Monoclinic In4Se5S from first principles

In4Se5S was built from Sc2Se3 (P21/m) by replacing 16.7% of the Se by S in an ordered pattern, then replacing Sc by In.

Method
HSE06: hybrid DFT (our DFT code), gave the structure
r2SCAN: meta-GGA DFT (our DFT code), relaxed for itself
PET-MAD-S 1.6: machine-learned potential, relaxed for itself

Computing times, on virtual CPUs of a shared AMD EPYC server
Method | k-points | One run
HSE06 (our DFT code) | 3×4×2 | 70 s on 2 CPUs
r2SCAN (our DFT code) | 4×7×3 | 92 s on 1 CPU
TPSS (VASP) | 4×7×3 | not given
LMBJ (VASP) | 4×7×3 | not given
DD-RSH-CAM (our DFT code) | 2×4×2 | 2.1 min on 1 CPU
PET-MAD-S 1.6 | n/a | under 1 s on 1 CPU
One run is the wall time to compute the 10-atom cell from scratch, at fixed geometry with those k-points, plus any analysis of its bands, orbitals and charges, which differs between methods. One run of DD-RSH-CAM (our DFT code) leaves out the run for its permittivity. Semilocal runs correct the energies, forces and stresses of HSE06 (our DFT code) for a coarse k-mesh, and a single run's time leaves them out.

An atom moved by 1.0 Å as the cell relaxed, so its bonds may not be those that it was built with. The formation energy's elemental references include the S8 molecule. The HSE06 k-mesh is coarse, which can put its gap about 0.05 eV off.

Structure
The crystal is monoclinic (Pm). Its primitive cell in POSCAR format:
In4Se5S
1.0
6.7771 0 -0.838
0 3.9894 0
-3.3391 0 10.679
In S Se
4 1 5
Direct
0.2677 0.75 0.1126
0.9284 0.25 0.8454
0.1801 0.75 0.5271
0.6481 0.25 0.4765
0.3994 0.75 0.3538
0.4755 0.25 0.6486
0.851 0.75 0.9833
0.3699 0.25 0.0027
0.9525 0.75 0.6753
0.9273 0.25 0.3747

Properties
Property | HSE06 | r2SCAN | PET-MAD-S 1.6
Band gap (eV) | 1.59 | 1.14 | n/a
Formation energy (eV/atom) | −0.628 | −0.690 | −0.688
Volume per atom (Å³) | 27.76 | 27.14 | 27.01
Bulk modulus (GPa) | n/a | n/a | 31
Harmonic-mean electron mass (m_e) | n/a | 0.154 | n/a
Harmonic-mean hole mass (m_e) | n/a | 0.65 | n/a

In HSE06 the gap is indirect. PBEsol in our DFT code disagrees on the band gap, giving 0.68 eV.

Stability
At 0 K, HSE06 finds no imaginary vibration at the zone centre.